Mg2SnS4 (P-3m1)

Mg2SnS4 was built from Mg2SiO4 (P-3m1) by replacing O by S, then replacing Si by Sn.

Method
The geometry is from r2SCAN (VASP, 500 eV cutoff) under symmetry constraints. Single-point runs followed with the hybrid HSE06 (VASP). Values from PBEsol (VASP) follow a separate relaxation.

Computing times, on virtual CPUs of a shared Intel Xeon server
Method | k-points | One run
r2SCAN (VASP) | 4×4×4 | not given
r2SCAN (GPAW) | 4×4×4 | 4.5 min on 8 CPUs
PBEsol (VASP) | 4×4×4 | not given
GLLB-SC (GPAW) | 4×4×4 | 2.4 min on 2 CPUs
TASK (GPAW) | 4×4×4 | 5 min on 2 CPUs
DD-RSH-CAM (VASP) | 2×2×2 | not given
HSE06 (VASP) | 3×3×3 | not given
One run is the wall time to compute the 14-atom cell from scratch, at fixed geometry with those k-points, plus any analysis of its bands, orbitals and charges, which differs between methods. One run of DD-RSH-CAM (VASP) leaves out the run for its permittivity. Semilocal runs correct the energies, forces and stresses of HSE06 (VASP) for a coarse k-mesh, and a single run's time leaves them out.

The formation energy's elemental references include the S8 molecule. The HSE06 k-mesh is coarse, which can put its gap about 0.05 eV off.

Properties
Property | r2SCAN | HSE06 | PBEsol
Band gap (eV) | 2.24 | 2.83 | 1.65
Formation energy (eV/atom) | −1.146 | n/a | −0.989
Volume per atom (Å³) | 21.79 | n/a | 21.49
Mean static permittivity | n/a | n/a | 11.7
Bulk modulus (GPa) | 55 | n/a | 53

In r2SCAN the gap is direct; the valence edge is mainly S p; the conduction edge is mainly Sn s, S p and S s.

Experiment
A sample of this composition has been made, with a cell that fits Pnma (Wu et al., 2015).

Stability
At 0 K, PBEsol finds no imaginary vibration at the zone centre.

Structure
The crystal is trigonal (P-3m1). Its primitive cell in POSCAR format:
Mg2SnS4
1.0
3.7505 6.4961 0
3.7505 -6.4961 0
0 0 -6.2609
S Mg Sn
8 4 2
Direct
0.3333 0.6667 0.6985
0.6667 0.3333 0.3015
0.1685 0.8315 0.2516
0.8315 0.1685 0.7484
0.1685 0.3369 0.2516
0.8315 0.6631 0.7484
0.6631 0.8315 0.2516
0.3369 0.1685 0.7484
0 0 0
0.5 0 0.5
0 0.5 0.5
0.5 0.5 0.5
0.3333 0.6667 0.0763
0.6667 0.3333 0.9237